Computed properties of MnVS4 (P-6m2)

This crystal was built from CrVS4 (P-6m2; itself made from MoS2 by substitution) by replacing Cr by Mn.

How was it computed?
VASP relaxed the cell in PBE+D3(BJ), with PBE PAW potentials (S, V_sv, Mn_pv), a 500 eV cutoff, Gaussian smearing of 0.1 eV.

Computing times, on virtual CPUs of a shared server
Method | k-points | One run
PBE+D3(BJ) (VASP) | 15×15×4 | 4.1 min on 2 CPUs
One run is the wall time to compute the 6-atom cell from scratch, at fixed geometry with those k-points, plus any analysis of its bands, orbitals and charges, which differs between methods.

The density of states is a broadened average over interpolated bands, and can be 20% or more from the value at the Fermi level itself. The formation energy's elemental references include antiferromagnetic fcc Mn and the S8 molecule. Bulk MnVS4 was computed with parallel spins. At its relaxed geometry under PBE+D3(BJ), one antiparallel start ends within 15 meV per magnetic atom, so the true order is left open.

Where are the atoms?
The crystal is hexagonal (P-6m2). Its primitive cell in POSCAR format:
MnVS4
1.0
1.5463 0 2.6783
1.5463 0 -2.6783
0 11.5 0
S V Mn
4 1 1
Direct
0.6667 0.3333 0.3781
0.3333 0.6667 0.1296
0.6667 0.3333 0.6219
0.3333 0.6667 0.8704
0.6667 0.3333 0
0.3333 0.6667 0.5

What does the calculation predict?
Property | PBE+D3(BJ)
Formation energy (eV/atom) | −0.801
Spin moment per atom (μB) | 0.25
Volume per atom (Å³) | 15.88
Density of states at E_F (states/eV per atom) | 0.65

It has no band gap in PBE+D3(BJ), and the states at the Fermi level are mainly V d and Mn d.